Relaxed structures: Cu3SbS4

Biaxial strain was applied to Cu3SbS4 in the (001) plane. Positive strain is tensile. The atoms and the rest of the lattice relaxed, so that the only stress is the imposed one.

Cu3SbS4 (I-42m), -0.75% biaxial strain in the (001) plane, relaxed in r2SCAN (VASP):
{"group": "I-42m", "cell": {"a": 5.331, "c": 10.842}, "sites": [["Cu", "2b", 0, 0, 0.5], ["Cu", "4d", 0, 0.5, 0.25], ["S", "8i", 0.2382, 0.2382, 0.3686], ["Sb", "2a", 0, 0, 0]]}

Cu3SbS4 (I-42m), -0.75% biaxial strain in the (001) plane, relaxed in PBEsol (GPAW):
{"group": "I-42m", "cell": {"a": 5.31, "c": 10.771}, "sites": [["Cu", "2b", 0, 0, 0.5], ["Cu", "4d", 0, 0.5, 0.25], ["S", "8i", 0.2345, 0.2345, 0.3671], ["Sb", "2a", 0, 0, 0]]}

Cu3SbS4 (I-42m), -0.75% biaxial strain in the (001) plane, relaxed in LDA (CP2K):
{"group": "I-42m", "cell": {"a": 5.269, "c": 10.67}, "sites": [["Cu", "2b", 0, 0, 0.5], ["Cu", "4d", 0, 0.5, 0.25], ["S", "8i", 0.2317, 0.2317, 0.3659], ["Sb", "2a", 0, 0, 0]]}

Cu3SbS4 (I-42m), +0.75% biaxial strain in the (001) plane, relaxed in r2SCAN (VASP):
{"group": "I-42m", "cell": {"a": 5.412, "c": 10.635}, "sites": [["Cu", "2b", 0, 0, 0.5], ["Cu", "4d", 0, 0.5, 0.25], ["S", "8i", 0.2387, 0.2387, 0.3682], ["Sb", "2a", 0, 0, 0]]}

Cu3SbS4 (I-42m), +0.75% biaxial strain in the (001) plane, relaxed in PBEsol (GPAW):
{"group": "I-42m", "cell": {"a": 5.39, "c": 10.554}, "sites": [["Cu", "2b", 0, 0, 0.5], ["Cu", "4d", 0, 0.5, 0.25], ["S", "8i", 0.2348, 0.2348, 0.3667], ["Sb", "2a", 0, 0, 0]]}

Cu3SbS4 (I-42m), +0.75% biaxial strain in the (001) plane, relaxed in LDA (CP2K):
{"group": "I-42m", "cell": {"a": 5.349, "c": 10.459}, "sites": [["Cu", "2b", 0, 0, 0.5], ["Cu", "4d", 0, 0.5, 0.25], ["S", "8i", 0.2318, 0.2318, 0.3654], ["Sb", "2a", 0, 0, 0]]}

Cu3SbS4 (I-42m), +1.5% biaxial strain in the (001) plane, relaxed in r2SCAN (VASP):
{"group": "I-42m", "cell": {"a": 5.452, "c": 10.532}, "sites": [["Cu", "2b", 0, 0, 0.5], ["Cu", "4d", 0, 0.5, 0.25], ["S", "8i", 0.2389, 0.2389, 0.368], ["Sb", "2a", 0, 0, 0]]}

Cu3SbS4 (I-42m), +1.5% biaxial strain in the (001) plane, relaxed in PBEsol (GPAW):
{"group": "I-42m", "cell": {"a": 5.43, "c": 10.445}, "sites": [["Cu", "2b", 0, 0, 0.5], ["Cu", "4d", 0, 0.5, 0.25], ["S", "8i", 0.2349, 0.2349, 0.3665], ["Sb", "2a", 0, 0, 0]]}

Cu3SbS4 (I-42m), +1.5% biaxial strain in the (001) plane, relaxed in LDA (CP2K):
{"group": "I-42m", "cell": {"a": 5.388, "c": 10.353}, "sites": [["Cu", "2b", 0, 0, 0.5], ["Cu", "4d", 0, 0.5, 0.25], ["S", "8i", 0.2319, 0.2319, 0.3652], ["Sb", "2a", 0, 0, 0]]}

Cu3SbS4 (I-42m), +1.5% biaxial strain in the (001) plane, other dimensions held, relaxed in r2SCAN (VASP):
{"group": "I-42m", "cell": {"a": 5.452, "c": 10.74}, "sites": [["Cu", "2b", 0, 0, 0.5], ["Cu", "4d", 0, 0.5, 0.25], ["S", "8i", 0.2391, 0.2391, 0.3684], ["Sb", "2a", 0, 0, 0]]}

Cu3SbS4 (I-42m), +1.5% biaxial strain in the (001) plane, other dimensions held, relaxed in PBEsol (GPAW):
{"group": "I-42m", "cell": {"a": 5.43, "c": 10.663}, "sites": [["Cu", "2b", 0, 0, 0.5], ["Cu", "4d", 0, 0.5, 0.25], ["S", "8i", 0.235, 0.235, 0.3668], ["Sb", "2a", 0, 0, 0]]}

Cu3SbS4 (I-42m), +1.5% biaxial strain in the (001) plane, other dimensions held, relaxed in LDA (CP2K):
{"group": "I-42m", "cell": {"a": 5.388, "c": 10.563}, "sites": [["Cu", "2b", 0, 0, 0.5], ["Cu", "4d", 0, 0.5, 0.25], ["S", "8i", 0.2318, 0.2318, 0.3655], ["Sb", "2a", 0, 0, 0]]}
